Computed properties of VAu6Cu (P4/mmm)

The starting structure is a calculated one from the Alexandria database (agm005763525).

Structure relaxed by PBEsol in the program GPAW. Also run on that structure: rMS-RPBEl (VASP). Relaxed separately: the machine-learned potential MACE-MPA-0 and r2SCAN (VASP).

Computing times, on virtual CPUs of a shared Intel Xeon server
Method | k-points | One run
PBEsol (GPAW) | 5×5×5 | 5.8 min on 8 CPUs
r2SCAN (VASP) | 5×5×5 | not given
rMS-RPBEl (VASP) | 5×5×5 | not given
MACE-MPA-0 | n/a | under 1 s on 1 CPU
PBEsol+DMFT (w2dynamics) | 8×8×4 | not given
One run is the wall time to compute the 16-atom cell from scratch, at fixed geometry with those k-points, plus any analysis of its bands, orbitals and charges, which differs between methods. DMFT's k-points and times are for primitive cells, which can have fewer atoms, and one run covers its bands and all the iterations of its loop.

rMS-RPBEl is a regularised meta-GGA “made simple”, meant for molecules on metals. The density of states is a broadened average over interpolated bands, and can be 20% or more from the value at the Fermi level itself. Bulk VAu6Cu was computed with one antiparallel order, which can lower its symmetry. At its relaxed geometry under PBEsol, the parallel order ends about 50 meV per magnetic atom higher, and no other order was tried.

data_VAu6Cu
_symmetry_space_group_name_H-M 'P4/mmm'
_symmetry_Int_Tables_number 123
_cell_length_a 4.053
_cell_length_b 4.053
_cell_length_c 7.972
_cell_angle_alpha 90
_cell_angle_beta 90
_cell_angle_gamma 90
loop_
_atom_site_label
_atom_site_fract_x
_atom_site_fract_y
_atom_site_fract_z
V1 0 0 0
Cu1 0 0 0.5
Au1 0.5 0.5 0
Au2 0.5 0.5 0.5
Au3 0 0.5 0.2524

Formation energy (eV/atom): PBEsol gives 0.032, MACE-MPA-0 gives 0.044
Volume per atom (Å³): PBEsol gives 16.37, MACE-MPA-0 gives 17.08, r2SCAN gives 16.65
Bulk modulus (GPa): MACE-MPA-0 gives 128
Density of states within 0.4 eV of E_F (states/eV per atom): PBEsol gives 0.73, r2SCAN gives 0.65, rMS-RPBEl gives 0.64

It has no band gap in PBEsol, and the states at the Fermi level are mainly V d and Au d. Dynamical mean-field theory (PBEsol+DMFT in w2dynamics; U = 4.9 eV and J = 0.64 eV on V d) describes the paramagnet at 600 K. Such results depend on U and J. The paramagnet is a bad metal, in which d electrons of V scatter too strongly to form quasiparticles, so it has no mass enhancement. It has unscreened d moments of up to 3.2 μB.

At 0 K, MACE-MPA-0 finds no imaginary vibration in a supercell of 64 atoms. In PBEsol it is unstable against its elements.